Relaxed structures: InGaSSe

Films of InGaSSe with (100) faces were cut to different thicknesses. Each has the bulk's composition, and bare surfaces. Indices refer to the conventional cell of the ordered crystal (Pmn21). The in-plane lattice was held at the bulk's, and all atoms relaxed.

InGaSSe (Pmn21), relaxed in PBEsol (our DFT code):
{"group": "Pmn2_1", "cell": {"a": 3.884, "b": 4.526, "c": 10.336}, "sites": [["Ga", "2a", 0, 0.6325, 0.8753], ["In", "2a", 0, 0.8702, 0.1091], ["S", "2a", 0, 0.7752, 0.6601], ["Se", "2a", 0, 0.7075, 0.3555]]}

InGaSSe (Pmn21), relaxed in r2SCAN (our DFT code) (doubtful: it relaxed to a cell whose proportions differ from the given one's by over 8%):
{"group": "Pmn2_1", "cell": {"a": 3.89, "b": 5.003, "c": 10.256}, "sites": [["Ga", "2a", 0, 0.6476, 0.8737], ["In", "2a", 0, 0.8638, 0.1107], ["S", "2a", 0, 0.8273, 0.6664], ["Se", "2a", 0, 0.6541, 0.3492]]}

InGaSSe (Pmn21), relaxed in LDA (CP2K):
{"group": "Pmn2_1", "cell": {"a": 3.858, "b": 4.47, "c": 10.268}, "sites": [["Ga", "2a", 0, 0.6338, 0.8754], ["In", "2a", 0, 0.8685, 0.1092], ["S", "2a", 0, 0.7726, 0.6591], ["Se", "2a", 0, 0.7094, 0.3563]]}

The (100) surface of InGaSSe (Pmn21), 3.9 Å film, relaxed in PBEsol (our DFT code):
8
Lattice="4.5261 0 0 0 10.3348 0 0 0 14.9427" pbc="T T F"
Se 1.132 7.225 5.902
S 1.132 2.969 6.289
Ga 3.395 6.542 7.014
In 3.395 3.933 7.217
In 1.132 9.101 7.726
Ga 1.132 1.374 7.929
S 3.395 8.137 8.653
Se 3.395 2.058 9.041

The (100) surface of InGaSSe (Pmn21), 3.9 Å film, relaxed in r2SCAN (our DFT code):
8
Lattice="5.0027 0 0 0 10.2565 0 0 0 14.9427" pbc="T T F"
Se 1.251 6.944 6.102
S 1.251 3.183 6.537
Ga 3.752 6.498 7.099
In 3.752 3.887 7.345
In 1.251 9.015 7.598
Ga 1.251 1.37 7.844
S 3.752 8.312 8.406
Se 3.752 1.816 8.841

The (100) surface of InGaSSe (Pmn21), 3.9 Å film, relaxed in LDA (CP2K):
8
Lattice="4.4707 0 0 0 10.2678 0 0 0 14.9427" pbc="T T F"
Se 1.118 7.179 5.904
S 1.118 2.948 6.301
Ga 3.353 6.493 7.012
In 3.353 3.915 7.222
In 1.118 9.049 7.721
Ga 1.118 1.359 7.93
S 3.353 8.082 8.642
Se 3.353 2.045 9.038

The (100) surface of InGaSSe (Pmn21), 5.8 Å film, relaxed in PBEsol (our DFT code):
12
Lattice="4.5261 0 0 0 10.3348 0 0 0 16.8855" pbc="T T F"
S 0.767 3.41 6.299
Se 1.481 6.63 6.348
In 1.057 9.062 6.76
Ga 1.241 1.375 6.885
Se 3.194 1.636 8.443
In 4.171 4.227 8.443
Ga 2.748 6.467 8.443
S 3.49 8.725 8.443
Ga 1.241 1.375 10.001
In 1.057 9.062 10.125
Se 1.481 6.63 10.537
S 0.767 3.41 10.587

The (100) surface of InGaSSe (Pmn21), 5.8 Å film, relaxed in r2SCAN (our DFT code):
12
Lattice="5.0027 0 0 0 10.2565 0 0 0 16.8855" pbc="T T F"
S 0.352 3.214 6.226
Se 2.115 6.696 6.309
In 1.14 8.977 6.649
Ga 1.335 1.379 6.777
Se 3.053 1.711 8.443
In 4.526 4.149 8.443
Ga 3.282 6.518 8.443
S 4.339 8.629 8.443
Ga 1.335 1.379 10.108
In 1.14 8.977 10.236
Se 2.115 6.696 10.577
S 0.352 3.214 10.66

The (100) surface of InGaSSe (Pmn21), 5.8 Å film, relaxed in LDA (CP2K):
12
Lattice="4.4707 0 0 0 10.2678 0 0 0 16.8855" pbc="T T F"
S 0.813 3.419 6.341
Se 1.444 6.579 6.362
In 1.052 9.008 6.773
Ga 1.199 1.366 6.899
Se 3.185 1.601 8.443
In 4.081 4.181 8.443
Ga 2.708 6.412 8.443
S 3.427 8.669 8.443
Ga 1.199 1.366 9.987
In 1.052 9.008 10.113
S 0.813 3.419 10.544
Se 1.444 6.579 10.524

The (100) surface of InGaSSe (Pmn21), 7.8 Å film, relaxed in PBEsol (our DFT code):
16
Lattice="4.5261 0 0 0 10.3348 0 0 0 18.8282" pbc="T T F"
Se 1.13 7.229 5.039
S 1.13 2.966 5.429
Ga 3.393 6.542 6.145
In 3.393 3.932 6.352
In 1.13 9.098 6.876
Ga 1.129 1.375 7.075
S 3.393 8.139 7.786
Se 3.393 2.058 8.188
Se 1.133 7.225 10.64
S 1.133 2.972 11.042
Ga 3.397 6.542 11.753
In 3.396 3.931 11.952
In 1.133 9.1 12.476
Ga 1.133 1.375 12.683
S 3.397 8.134 13.399
Se 3.396 2.061 13.789

The (100) surface of InGaSSe (Pmn21), 9.7 Å film, relaxed in PBEsol (our DFT code):
20
Lattice="4.5261 0 0 0 10.3348 0 0 0 20.7709" pbc="T T F"
S 0.797 3.372 6.256
Se 1.462 6.632 6.317
In 1.082 9.055 6.884
Ga 1.214 1.36 6.993
In 4.077 4.152 8.296
Ga 2.778 6.44 8.337
Se 3.227 1.579 8.441
S 3.485 8.689 8.387
Ga 1.704 1.32 10.385
S 1.019 3.528 10.385
Se 1.317 6.7 10.385
In 0.514 9.243 10.385
Se 3.227 1.579 12.33
Ga 2.778 6.44 12.433
S 3.485 8.689 12.384
In 4.077 4.152 12.475
Ga 1.214 1.36 13.778
In 1.082 9.055 13.887
S 0.797 3.372 14.515
Se 1.462 6.632 14.454

The (100) surface of InGaSSe (Pmn21), 9.7 Å film, relaxed in r2SCAN (our DFT code):
20
Lattice="5.0027 0 0 0 10.2565 0 0 0 20.7709" pbc="T T F"
S 0.556 3.177 6.216
Se 1.863 6.614 6.337
In 1.183 8.968 6.866
Ga 1.453 1.358 6.962
In 4.465 4.113 8.296
Ga 3.191 6.44 8.35
S 4.111 8.591 8.361
Se 3.279 1.653 8.496
Ga 1.735 1.351 10.385
S 0.841 3.474 10.385
Se 1.751 6.742 10.385
In 0.567 9.169 10.385
Se 3.279 1.653 12.275
Ga 3.191 6.44 12.421
S 4.111 8.591 12.41
In 4.465 4.113 12.475
Ga 1.453 1.358 13.809
In 1.183 8.968 13.905
Se 1.863 6.614 14.434
S 0.556 3.177 14.554

The (100) surface of InGaSSe (Pmn21), 9.7 Å film, relaxed in LDA (CP2K):
20
Lattice="4.4707 0 0 0 10.2678 0 0 0 20.7709" pbc="T T F"
S 0.816 3.38 6.302
Se 1.436 6.581 6.341
In 1.062 9.002 6.89
Ga 1.196 1.353 6.996
In 4.005 4.115 8.318
Ga 2.75 6.395 8.349
Se 3.197 1.553 8.447
S 3.434 8.638 8.399
Ga 1.68 1.307 10.385
S 1.019 3.511 10.385
Se 1.294 6.646 10.385
In 0.517 9.178 10.385
Se 3.197 1.553 12.323
Ga 2.75 6.395 12.422
S 3.434 8.638 12.372
In 4.005 4.115 12.453
Ga 1.196 1.353 13.775
In 1.062 9.002 13.881
Se 1.436 6.581 14.43
S 0.816 3.38 14.469
